Relaxed structures: CuMn2InSe4

One point defect at a time was put into CuMn2InSe4: Mn-on-Se antisite; Cu-on-Se antisite; O interstitial. The perfect cell has 32 atoms. Its lattice was held, and the atoms relaxed.

CuMn2InSe4 (I-42m), spin-polarized, relaxed in PBEsol:
{"group": "I-42m", "cell": {"a": 5.709, "c": 11.518}, "sites": [["Cu", "2a", 0, 0, 0], ["In", "2b", 0, 0, 0.5], ["Mn", "4d", 0, 0.5, 0.25], ["Se", "8i", 0.2334, 0.2334, 0.8724]]}

A neutral Mn-on-Se antisite in CuMn2InSe4 (I-42m), 32-atom cell, spin-polarized, relaxed in PBEsol:
32
Lattice="5.7087 5.7087 0 -5.7087 5.7087 0 0 5.7087 11.5179" pbc="T T T"
In -2.777 8.448 0.146
Se 4.342 7.083 1.272
Se 1.347 4.359 1.417
Se 1.395 10.022 1.398
Se -1.222 6.933 1.587
Mn 0.04 2.755 2.835
Mn 2.949 5.677 2.828
Mn -2.822 5.545 3.003
Mn 0.163 8.536 2.996
Se -4.238 7.094 4.305
Se -1.408 9.928 4.29
Se -1.455 3.956 4.434
Se 1.75 7.18 4.428
Cu -2.873 8.568 5.637
In 0.092 5.628 5.738
In -0.404 11.777 6.085
Cu 3.357 8.066 6.261
Se 1.602 9.874 7.017
Se -1.491 7.202 7.131
Se -4.123 9.863 7.265
Mn -2.597 11.712 8.217
Mn -0.257 14.005 8.173
Mn 0.003 8.591 8.529
Mn 2.89 11.346 8.507
Mn 2.795 8.605 8.669
Se -1.333 10.215 9.833
Se 1.251 12.73 9.793
Se 1.445 6.95 9.918
Se 4.411 9.981 9.936
In -2.894 8.593 11.225
Cu 0.032 11.425 11.423
Cu 0.03 17.079 11.51

A neutral Cu-on-Se antisite in CuMn2InSe4 (I-42m), 32-atom cell, spin-polarized, relaxed in PBEsol:
32
Lattice="5.7087 5.7087 0 -5.7087 5.7087 0 0 5.7087 11.5179" pbc="T T T"
In -2.761 8.474 0.121
Se 4.354 7.07 1.271
Se 1.339 4.349 1.42
Se 1.396 10.029 1.401
Se -1.246 6.936 1.595
Mn 0.033 2.752 2.839
Mn 2.941 5.672 2.814
Mn -2.851 5.565 3.016
Mn 0.153 8.533 2.981
Se -4.279 7.094 4.347
Se -1.441 9.896 4.277
Se -1.466 3.976 4.422
Se 1.738 7.172 4.411
In 0.076 5.637 5.736
Cu -2.873 8.537 5.665
In -0.465 11.744 6.063
Cu 3.333 8.076 6.18
Se 1.546 9.873 7.007
Se -1.484 7.193 7.162
Se -4.119 9.877 7.262
Mn -2.577 11.69 8.224
Mn -0.218 14.108 8.287
Cu 2.906 8.549 8.522
Mn 0.089 8.554 8.522
Mn 2.836 11.354 8.521
Se -1.299 10.174 9.821
Se 1.239 12.745 9.845
Se 1.504 6.992 9.929
Se 4.397 9.99 9.967
In -2.869 8.605 11.247
Cu 0.001 11.409 11.442
Cu -5.641 11.394 11.487

A neutral O interstitial in CuMn2InSe4 (I-42m), 32-atom cell, spin-polarized, relaxed in PBEsol:
33
Lattice="5.7087 5.7087 0 -5.7087 5.7087 0 0 5.7087 11.5179" pbc="T T T"
Se 1.39 4.415 1.449
Se -1.287 7.044 1.402
Se 4.319 7.002 1.449
Se 1.287 10.082 1.402
Mn 0 2.854 2.77
Mn -2.854 5.709 2.804
Mn 0 8.563 2.876
Mn 2.854 5.709 3.014
Se -1.659 4.01 4.17
Se -4.049 7.408 4.17
Se 1.307 7.099 4.358
Se -1.307 10.027 4.358
In -0.539 5.743 5.797
Cu 2.808 8.309 5.763
Cu -2.808 8.817 5.763
In 0.539 11.383 5.797
O 2.854 11.417 6.413
Se -4.389 10.027 7.121
Se -1.32 12.808 7.121
Se -1.49 7.639 7.472
Se 1.49 9.487 7.472
Mn 2.854 11.417 8.207
Mn -2.854 11.417 8.445
Mn 0 14.272 8.601
Mn 0 8.563 9.085
Se 4.32 10.175 9.878
Se 1.389 12.66 9.878
Se 1.454 6.967 10.093
Se -1.454 10.159 10.093
Cu 0.064 11.418 11.446
Cu 5.645 11.417 11.446
In 2.941 8.642 11.483
In 2.768 14.192 11.483
